Relaxed structures: CuTe2Se2

One point defect at a time was put into CuTe2Se2: Te vacancy; Se-on-Te antisite; H interstitial. The perfect cell has 30 atoms. Its lattice was held, and the atoms relaxed.

CuTe2Se2 (P-1), relaxed in PBEsol:
{"group": "P-1", "cell": {"a": 5.189, "b": 6.221, "c": 8.597, "alpha": 90.37, "beta": 90.0, "gamma": 114.65}, "sites": [["Cu", "2i", 0.1603, 0.0011, 0.7491], ["Se", "2i", 0.0076, 0.7155, 0.3272], ["Se", "2i", 0.2895, 0.2833, 0.1729], ["Te", "2i", 0.3475, 0.7616, 0.5772], ["Te", "2i", 0.4161, 0.7627, 0.0762]]}

CuTe2Se2 (P-1), relaxed in r2SCAN:
{"group": "P-1", "cell": {"a": 5.309, "b": 6.385, "c": 8.828, "alpha": 89.98, "beta": 90.0, "gamma": 65.43}, "sites": [["Cu", "2i", 0.1302, 0.0006, 0.2497], ["Se", "2i", 0.0123, 0.2887, 0.8302], ["Se", "2i", 0.301, 0.7106, 0.6694], ["Te", "2i", 0.3226, 0.2209, 0.0727], ["Te", "2i", 0.4569, 0.2206, 0.5735]]}

A neutral Te vacancy in CuTe2Se2 (P-1), 30-atom cell, relaxed in PBEsol:
29
Lattice="5.6533 7.783 0.0792 5.6533 -7.783 0.0792 0.0601 -5.1887 -8.5967" pbc="T T T"
Te 7.232 -10.235 -7.836
Te 7.248 -5.112 -7.791
Te 7.045 0.119 -7.795
Se 4.059 -7.117 -7.184
Se 9.9 -4.453 -7.195
Se 4.056 -1.772 -7.09
Cu 5.59 -3.511 -6.601
Cu 5.864 -8.593 -6.46
Cu 5.76 1.758 -6.278
Se 7.209 -1.948 -5.773
Se 1.769 -4.452 -5.717
Se 6.949 -6.713 -5.54
Te 4.455 -5.319 -5.138
Te 10.178 -2.341 -4.838
Te 4.268 0.349 -4.757
Te 6.899 -0.32 -3.684
Te 1.422 -2.771 -3.628
Se 4.267 -3.341 -2.952
Se 9.712 -0.753 -2.693
Se 4.008 1.906 -2.643
Cu 5.732 3.427 -2.027
Cu 5.738 -1.748 -1.884
Se 7.375 1.824 -1.47
Se 7.329 -3.445 -1.433
Se 1.564 -0.72 -1.391
Cu 5.254 -7.254 -0.955
Te 4.125 -4.976 -0.871
Te 4.194 5.092 -0.758
Te 4.27 -0.047 -0.652

A neutral Te vacancy in CuTe2Se2 (P-1), 30-atom cell, relaxed in r2SCAN:
29
Lattice="5.8065 7.9641 0.0623 5.8065 -7.9641 0.0623 0.0906 -5.3094 -8.8277" pbc="T T T"
Te 7.088 0.315 -8.082
Te 7.426 -10.288 -7.985
Te 7.515 -5.117 -7.941
Se 10.141 -4.622 -7.621
Se 4.25 -7.278 -7.462
Se 4.15 -1.883 -7.349
Cu 5.748 -3.541 -6.681
Cu 6.179 -8.604 -6.511
Cu 5.854 1.936 -6.458
Se 7.359 -1.959 -5.958
Se 1.807 -4.539 -5.86
Se 7.199 -6.643 -5.628
Te 4.671 -5.523 -5.419
Te 10.648 -2.158 -4.877
Te 4.46 0.505 -4.853
Te 6.928 -0.516 -3.875
Te 1.496 -2.949 -3.763
Se 4.383 -3.587 -3.139
Se 9.917 -0.901 -2.722
Se 4.192 1.893 -2.703
Cu 5.955 3.42 -2.164
Cu 5.804 -1.966 -2.065
Se 1.589 -0.687 -1.359
Se 7.636 1.902 -1.444
Se 7.519 -3.49 -1.345
Cu 5.305 -7.517 -1.118
Te 4.233 -5.147 -1.068
Te 4.459 -0.253 -0.688
Te 4.415 5.045 -0.749

A neutral Se-on-Te antisite in CuTe2Se2 (P-1), 30-atom cell, relaxed in PBEsol:
30
Lattice="5.6533 7.783 0.0792 5.6533 -7.783 0.0792 0.0601 -5.1887 -8.5967" pbc="T T T"
Te 7.106 -10.173 -7.819
Te 7.055 -5.015 -7.83
Te 7.109 0.138 -7.783
Se 4.068 -6.983 -7.058
Se 9.769 -4.422 -7.007
Se 4.065 -1.748 -7.036
Cu 5.648 -8.615 -6.406
Cu 5.633 -3.412 -6.439
Cu 5.739 1.781 -6.392
Se 1.687 -4.402 -5.753
Se 7.261 -1.851 -5.673
Se 7.233 -7.02 -5.648
Te 4.359 -4.979 -4.862
Te 10.019 -2.45 -4.825
Te 4.404 0.298 -4.79
Se 6.805 -5.597 -3.708
Te 1.35 -2.794 -3.612
Te 7.034 -0.204 -3.546
Se 4.133 -3.335 -2.725
Se 9.741 -0.798 -2.698
Se 4.02 1.881 -2.699
Cu 5.701 -6.97 -2.119
Cu 5.748 -1.758 -1.962
Cu 5.689 3.418 -1.991
Se 7.324 -3.428 -1.432
Se 1.628 -0.785 -1.442
Se 7.31 1.815 -1.373
Te 4.347 -5.374 -0.65
Te 4.277 -0.105 -0.658
Te 4.239 5.057 -0.641

A neutral Se-on-Te antisite in CuTe2Se2 (P-1), 30-atom cell, relaxed in r2SCAN:
30
Lattice="5.8065 7.9641 0.0623 5.8065 -7.9641 0.0623 0.0906 -5.3094 -8.8277" pbc="T T T"
Te 7.235 -10.228 -8.088
Te 7.145 -4.937 -8.106
Te 7.197 0.376 -8.081
Se 4.189 -7.139 -7.296
Se 10.051 -4.488 -7.256
Se 4.155 -1.79 -7.295
Cu 5.833 -8.682 -6.556
Cu 5.796 -3.354 -6.561
Cu 5.949 2.009 -6.543
Se 1.807 -4.424 -5.878
Se 7.501 -1.849 -5.851
Se 7.461 -7.139 -5.77
Te 4.522 -4.989 -5.007
Te 10.401 -2.384 -4.968
Te 4.645 0.495 -4.91
Se 6.857 -5.879 -3.851
Te 1.337 -2.958 -3.733
Te 7.152 -0.408 -3.718
Se 4.21 -3.509 -2.844
Se 9.955 -0.917 -2.819
Se 4.189 1.86 -2.782
Cu 5.804 -7.301 -2.234
Cu 5.862 -1.968 -2.121
Cu 5.892 3.366 -2.119
Se 1.683 -0.805 -1.474
Se 7.569 -3.456 -1.383
Se 7.576 1.863 -1.379
Te 4.559 -5.69 -0.648
Te 4.527 -0.303 -0.641
Te 4.494 4.988 -0.635

A neutral H interstitial in CuTe2Se2 (P-1), 30-atom cell, relaxed in PBEsol:
31
Lattice="5.6533 7.783 0.0792 5.6533 -7.783 0.0792 0.0601 -5.1887 -8.5967" pbc="T T T"
Te 6.93 0.186 -7.965
Te 6.952 -4.943 -7.875
Te 7.093 -10.322 -7.72
Se 4.261 -7.448 -7.29
Se 4.121 -1.808 -7.023
Se 9.677 -4.48 -6.902
Cu 5.772 -3.344 -6.312
Cu 5.668 1.718 -6.338
H 3.738 -6.604 -6.157
Cu 5.888 -8.784 -6.041
Se 1.689 -4.51 -5.802
Se 7.343 -1.719 -5.689
Se 7.294 -6.967 -5.606
Te 4.284 0.115 -4.902
Te 9.871 -2.524 -4.763
Te 4.581 -4.815 -4.667
Te 1.346 -2.803 -3.715
Te 7.068 -0.09 -3.522
Te 7.141 -5.34 -3.367
Se 9.691 -0.762 -2.664
Se 4.141 1.757 -2.658
Se 4.023 -3.31 -2.641
Cu 5.671 -1.696 -2.125
Cu 5.645 3.48 -2.067
Cu 5.66 -6.959 -2.029
Se 1.583 -0.826 -1.583
Se 7.283 1.891 -1.352
Se 7.165 -3.352 -1.294
Te 4.276 -0.176 -0.596
Te 4.206 5.033 -0.603
Te 4.372 -5.453 -0.452

A neutral H interstitial in CuTe2Se2 (P-1), 30-atom cell, relaxed in r2SCAN:
31
Lattice="5.8065 7.9641 0.0623 5.8065 -7.9641 0.0623 0.0906 -5.3094 -8.8277" pbc="T T T"
Te 6.99 0.367 -8.182
Te 7.13 -4.906 -8.11
Te 7.265 -10.441 -7.956
Se 4.358 -7.593 -7.582
Se 9.903 -4.494 -7.152
Se 4.237 -1.79 -7.217
H 3.883 -6.724 -6.484
Cu 5.938 -3.289 -6.517
Cu 5.761 1.921 -6.538
Cu 6.084 -8.803 -6.36
Se 1.686 -4.563 -5.916
Se 7.556 -7.084 -5.756
Se 7.601 -1.765 -5.799
Te 4.504 0.273 -5.004
Te 10.343 -2.322 -4.872
Te 4.799 -4.821 -4.837
Te 1.299 -3.089 -3.777
Te 7.126 -0.318 -3.69
Te 7.257 -5.603 -3.525
Se 4.139 -3.421 -2.814
Se 9.984 -0.805 -2.757
Se 4.208 1.737 -2.743
Cu 5.871 -7.258 -2.093
Cu 5.847 -1.901 -2.128
Cu 5.79 3.377 -2.075
Se 1.684 -0.894 -1.538
Se 7.405 -3.517 -1.333
Se 7.522 1.904 -1.345
Te 4.472 -0.291 -0.641
Te 4.377 5.011 -0.631
Te 4.595 -5.729 -0.473
